Relaxed structures: HfO2

Shear strain was applied to HfO2 between [001] and [010]. The strain is the decrease of the right angle between them, in hundredths of a radian. Only the atoms relaxed in the strained cells.

HfO2 (P21/c), +1.8% shear strain between [001] and [010], relaxed in PBE (VASP):
{"group": "P-1", "cell": {"a": 5.141, "b": 5.19, "c": 5.325, "alpha": 88.97, "beta": 80.31, "gamma": 89.83}, "sites": [["Hf", "2i", 0.2747, 0.9557, 0.7917], ["Hf", "2i", 0.277, 0.5412, 0.2924], ["O", "2i", 0.0671, 0.8288, 0.1522], ["O", "2i", 0.0673, 0.671, 0.6517], ["O", "2i", 0.4486, 0.2575, 0.0226], ["O", "2i", 0.4496, 0.243, 0.523]]}

HfO2 (P21/c), +3.6% shear strain between [001] and [010], relaxed in PBE (VASP):
{"group": "P-1", "cell": {"a": 5.141, "b": 5.191, "c": 5.326, "alpha": 87.94, "beta": 80.3, "gamma": 89.65}, "sites": [["Hf", "2i", 0.2732, 0.9539, 0.791], ["Hf", "2i", 0.2781, 0.5399, 0.2925], ["O", "2i", 0.0667, 0.8284, 0.1522], ["O", "2i", 0.0671, 0.6713, 0.6514], ["O", "2i", 0.4486, 0.2578, 0.0231], ["O", "2i", 0.4505, 0.2431, 0.5238]]}

HfO2 (P21/c), +5.4% shear strain between [001] and [010], relaxed in PBE (VASP):
{"group": "P-1", "cell": {"a": 5.141, "b": 5.192, "c": 5.327, "alpha": 86.91, "beta": 80.3, "gamma": 89.48}, "sites": [["Hf", "2i", 0.2715, 0.952, 0.79], ["Hf", "2i", 0.2792, 0.5387, 0.2924], ["O", "2i", 0.066, 0.8275, 0.1519], ["O", "2i", 0.0665, 0.672, 0.6507], ["O", "2i", 0.4489, 0.2581, 0.0242], ["O", "2i", 0.4516, 0.2433, 0.5251]]}
